Relaxed structures: SrNiSi2

In SrNiSi2, a fraction x of the Si atoms was replaced by Sn. Every composition used one cell of 16 atoms with 8 of these sites, and the atoms and the lattice relaxed.

SrNiSi2 (P21/m), relaxed in PBEsol:
{"group": "P2_1/m", "cell": {"a": 4.231, "b": 4.005, "c": 8.656, "beta": 104.12}, "sites": [["Ni", "2e", 0.3189, 0.25, 0.6381], ["Si", "2e", 0.25, 0.75, 0.4997], ["Si", "2e", 0.4578, 0.25, 0.9168], ["Sr", "2e", 0.1075, 0.25, 0.2152]]}

SrNiSi2 (P21/m), relaxed in r2SCAN:
{"group": "P2_1/m", "cell": {"a": 4.292, "b": 4.018, "c": 8.735, "beta": 104.2}, "sites": [["Ni", "2e", 0.3187, 0.25, 0.6373], ["Si", "2e", 0.2503, 0.75, 0.5005], ["Si", "2e", 0.4582, 0.25, 0.9177], ["Sr", "2e", 0.1075, 0.25, 0.2152]]}

SrNiSi2 (P21/m), relaxed in HSE06:
{"group": "P2_1/m", "cell": {"a": 4.278, "b": 4.012, "c": 8.72, "beta": 104.18}, "sites": [["Ni", "2e", 0.3178, 0.25, 0.6359], ["Si", "2e", 0.2503, 0.75, 0.5001], ["Si", "2e", 0.4581, 0.25, 0.9181], ["Sr", "2e", 0.1079, 0.25, 0.216]]}

Sr2Ni2SnSi3 (Cm), relaxed in HSE06:
{"group": "Cm", "cell": {"a": 8.798, "b": 8.326, "c": 8.852, "beta": 104.39}, "sites": [["Ni", "2a", 0.2833, 0.5, 0.6569], ["Ni", "2a", 0.2992, 0, 0.5934], ["Ni", "4b", 0.4616, 0.2329, 0.3643], ["Si", "2a", 0.0323, 0.5, 0.5035], ["Si", "2a", 0.3584, 0.5, 0.9272], ["Si", "4b", 0.2427, 0.2669, 0.5032], ["Si", "4b", 0.3972, 0.2635, 0.0903], ["Sn", "2a", 0.3416, 0, 0.907], ["Sn", "2a", 0.4917, 0.5, 0.5004], ["Sr", "2a", 0.1711, 0.5, 0.2045], ["Sr", "2a", 0.1848, 0, 0.2198], ["Sr", "4b", 0.0673, 0.2555, 0.7858]]}

SrNiSnSi (Pm), relaxed in PBEsol:
{"group": "Pm", "cell": {"a": 4.416, "b": 4.247, "c": 9.131, "beta": 103.98}, "sites": [["Ni", "1a", 0.3238, 0, 0.6476], ["Ni", "1b", 0.6845, 0.5, 0.3684], ["Si", "1a", 0.4495, 0, 0.9007], ["Si", "1a", 0.7498, 0, 0.5002], ["Sn", "1b", 0.2513, 0.5, 0.5021], ["Sn", "1b", 0.5407, 0.5, 0.0802], ["Sr", "1a", 0.1093, 0, 0.2186], ["Sr", "1b", 0.891, 0.5, 0.7821]]}

SrNiSnSi (Pm), relaxed in r2SCAN:
{"group": "Pm", "cell": {"a": 4.481, "b": 4.27, "c": 9.2, "beta": 104.08}, "sites": [["Ni", "1a", 0.3241, 0, 0.6481], ["Ni", "1b", 0.6855, 0.5, 0.3704], ["Si", "1a", 0.4498, 0, 0.9011], ["Si", "1a", 0.7489, 0, 0.4987], ["Sn", "1b", 0.2515, 0.5, 0.5026], ["Sn", "1b", 0.5404, 0.5, 0.0796], ["Sr", "1a", 0.1087, 0, 0.2174], ["Sr", "1b", 0.8911, 0.5, 0.7821]]}

Sr4Ni4Sn7Si (Cm), relaxed in r2SCAN:
{"group": "Cm", "cell": {"a": 9.21, "b": 8.93, "c": 9.463, "beta": 104.07}, "sites": [["Ni", "2a", 0.2825, 0.5, 0.6328], ["Ni", "2a", 0.2896, 0, 0.6583], ["Ni", "4b", 0.4652, 0.2492, 0.3606], ["Si", "2a", 0.3503, 0, 0.9023], ["Sn", "2a", 0.004, 0, 0.5016], ["Sn", "2a", 0.351, 0.5, 0.9056], ["Sn", "2a", 0.4963, 0, 0.5009], ["Sn", "4b", 0.2505, 0.2458, 0.5022], ["Sn", "4b", 0.3968, 0.2346, 0.0852], ["Sr", "2a", 0.1717, 0, 0.2114], ["Sr", "2a", 0.186, 0.5, 0.2175], ["Sr", "4b", 0.0716, 0.2497, 0.7868]]}

Sr4Ni4Sn7Si (Cm), relaxed in HSE06:
{"group": "Cm", "cell": {"a": 9.185, "b": 8.916, "c": 9.451, "beta": 104.06}, "sites": [["Ni", "2a", 0.2812, 0.5, 0.6292], ["Ni", "2a", 0.29, 0, 0.6588], ["Ni", "4b", 0.4657, 0.2496, 0.3621], ["Si", "2a", 0.3507, 0, 0.9036], ["Sn", "2a", 0.0058, 0, 0.5033], ["Sn", "2a", 0.3508, 0.5, 0.9047], ["Sn", "2a", 0.4948, 0, 0.5016], ["Sn", "4b", 0.2504, 0.2448, 0.5014], ["Sn", "4b", 0.3967, 0.2345, 0.0848], ["Sr", "2a", 0.171, 0, 0.2105], ["Sr", "2a", 0.1865, 0.5, 0.2183], ["Sr", "4b", 0.0717, 0.2498, 0.7867]]}

SrNiSn2 (P21/m), relaxed in PBEsol:
{"group": "P2_1/m", "cell": {"a": 4.56, "b": 4.51, "c": 9.502, "beta": 103.86}, "sites": [["Ni", "2e", 0.3176, 0.25, 0.6357], ["Sn", "2e", 0.2504, 0.75, 0.5005], ["Sn", "2e", 0.4517, 0.25, 0.9053], ["Sr", "2e", 0.11, 0.25, 0.2195]]}

SrNiSn2 (P21/m), relaxed in r2SCAN:
{"group": "P2_1/m", "cell": {"a": 4.618, "b": 4.539, "c": 9.579, "beta": 103.94}, "sites": [["Ni", "2e", 0.3174, 0.25, 0.6353], ["Sn", "2e", 0.2507, 0.75, 0.501], ["Sn", "2e", 0.4519, 0.25, 0.9056], ["Sr", "2e", 0.1095, 0.25, 0.2186]]}

SrNiSn2 (P21/m), relaxed in HSE06:
{"group": "P2_1/m", "cell": {"a": 4.61, "b": 4.534, "c": 9.564, "beta": 103.94}, "sites": [["Ni", "2e", 0.317, 0.75, 0.6335], ["Sn", "2e", 0.2499, 0.25, 0.5], ["Sn", "2e", 0.4535, 0.75, 0.9059], ["Sr", "2e", 0.1094, 0.75, 0.2189]]}
